Computed properties of SnPt2Sb2Te6 (R3m)

SnPt2Sb2Te6 was built from SnGe2Sb2Te6 (R3m; itself made from Ge3Sb2Te6 by substitution) by replacing Ge by Pt.

VASP relaxed the cell in rev-vdW-DF2, with PBE PAW potentials (Sn_d, Sb, Te, Pt), a 500 eV cutoff, Gaussian smearing of 0.1 eV.

Computing times, on virtual CPUs of a shared server
Method | k-points | One run
rev-vdW-DF2 (VASP) | 8×8×8 | 3.2 min on 16 CPUs
One run is the wall time to compute the 11-atom cell from scratch, at fixed geometry with those k-points, plus any analysis of its bands, orbitals and charges, which differs between methods.

The density of states is a broadened average over interpolated bands, and can be 20% or more from the value at the Fermi level itself.

Property | rev-vdW-DF2
Formation energy (eV/atom) | −0.137
Volume per atom (Å³) | 27.63
Density of states within 0.4 eV of E_F (states/eV per atom) | 0.48

It has no band gap in rev-vdW-DF2, and the states at the Fermi level are mainly Te p and Pt d.

{"space_group": "R3m (No. 160, hexagonal axes)", "abc_angstrom": [4.163, 4.163, 60.755], "angles": [90, 90, 120], "sites": [["Pt", "3a", 0, 0, 0.5429], ["Pt", "3a", 0, 0, 0.2603], ["Sn", "3a", 0, 0, 0.3516], ["Sb", "3a", 0, 0, 0.0871], ["Sb", "3a", 0, 0, 0.8208], ["Te", "3a", 0, 0, 0.4539], ["Te", "3a", 0, 0, 0.7227], ["Te", "3a", 0, 0, 0.9018], ["Te", "3a", 0, 0, 0.9897], ["Te", "3a", 0, 0, 0.1865], ["Te", "3a", 0, 0, 0.6139]]}